Magnetic moments of SrCa3Cr4O12 (Pm)

The starting structure is that of Sr3CaFe4O12 (P4/mmm), with Fe replaced by Cr, Ca replaced by Sr, and Sr replaced by Ca.

VASP relaxed the atoms and the lattice in PBE+U, with PBE PAW potentials (O, Ca_pv, Cr_pv, Sr_sv), a 520 eV cutoff, Gaussian smearing of 0.05 eV, U = 3.7 eV on Cr d and 4×4×3 k-points along the computed cell's own vectors. r2SCAN was run once at that geometry, with no U, from the same starting spins. Its potential for Cr has the 3p shell in the core. The spins are collinear and spin–orbit coupling is left out, so no moment has an orbital part. An atom's moment is the part within a sphere round it, so the atoms' moments needn't add up to the cell's. In a test, such moments on V to Ni lay typically 0.2 to 0.4 μB from measured ordered moments. In a test, a search of spin orders like the one below ended with antiparallel spins for three in four known antiferromagnets, and with parallel ones for seven in eight ferromagnets.

Computing times, on virtual CPUs of a shared server
Method | k-points | Work | Runs | Total CPU time
PBE+U (VASP) | 4×4×3 | 1 cell of 20 atoms, relaxed | 41 | 28 h
r2SCAN (VASP) | 4×4×3 | 1 cell of 20 atoms, fixed geometry | 1 | 85 min
A total includes any relaxation, mostly from another method's geometry, and further runs for band edges, spin states, other properties or references, whose cells and meshes can differ.

The PBE+U formation energy is against the pure elements, each relaxed by the same method but with no U on Cr. It includes the fitted corrections of Wang et al. (2021) that the Materials Project uses: −0.687 eV for each O and −1.999 eV for each Cr. In a test on known compounds, such values lay typically 0.05 eV per atom from measured enthalpies, and over 0.18 in one case of ten. It doesn't show whether the crystal is stable against other compounds.

The crystal is monoclinic (Pm). Its 20-atom cell in fractional coordinates:
a, b, c = 5.419, 5.42, 7.573 Å; α, β, γ = 90°, 90°, 89.93°
O 0.7237 0.2878 0.7896
O 0.2842 0.7026 0.7127
O 0.7237 0.2878 0.2084
O 0.2842 0.7026 0.2853
O 0.5048 0.93 0.999
O 0.0227 0.5688 0.999
O 0.501 0.0672 0.499
O 0.9779 0.4502 0.499
O 0.775 0.7842 0.7261
O 0.2212 0.2068 0.7855
O 0.775 0.7842 0.2718
O 0.2212 0.2068 0.2125
Ca 0.9643 0.0062 0.999
Ca 0.4679 0.4929 0.999
Ca 0.5345 0.5053 0.499
Cr 0.4996 0.9972 0.7515
Cr 0.001 0.4992 0.7516
Cr 0.4996 0.9972 0.2465
Cr 0.001 0.4992 0.2464
Sr 0.0234 0.9945 0.499

Spin moments in μB, in the same order of atoms:
PBE+U: 0.03 0.03 −0.03 −0.03 0.00 0.00 0.00 0.00 −0.02 −0.02 0.02 0.02 0.00 0.00 0.00 2.05 −2.06 −2.05 2.06 0.00
r2SCAN: 0.04 0.04 −0.04 −0.04 0.00 0.00 0.00 0.00 −0.03 −0.02 0.03 0.02 0.00 0.00 0.00 1.94 −1.94 −1.94 1.95 0.00

Property | Method and value
Net spin moment of the 20-atom cell | PBE+U gives 0.00 μB, r2SCAN gives 0.01 μB
Formation energy | PBE+U gives −2.608 eV/atom
Volume | PBE+U gives 11.12 Å³ per atom

In PBE+U the state given has antiparallel spins that cancel, and a gap at the computed k-points. Its spins started with sizes of 4 μB on Cr. The crystal was first relaxed from a start with parallel spins, and two other patterns of signs were then tried at that geometry. The lower lay 12 meV per atom of Cr below the first state, so it was relaxed in its turn and was taken further. The first had parallel spins, with a net moment of 8.00 μB for this cell. An order that wasn't tried may lie lower. While the symmetry was kept, the lowest of these states had partly filled d levels and no gap. So it was relaxed again with no symmetry, which lets the d orbitals fill otherwise. That lowered it by 79 meV per atom, and gave the structure and values here. The orders weren't compared again. Any distortions of under 0.02 Å were then averaged out. The crystal started in the space group P4/mmm and ended in Pm. That change may belong to this one state at 0 K, and need not be seen in a sample.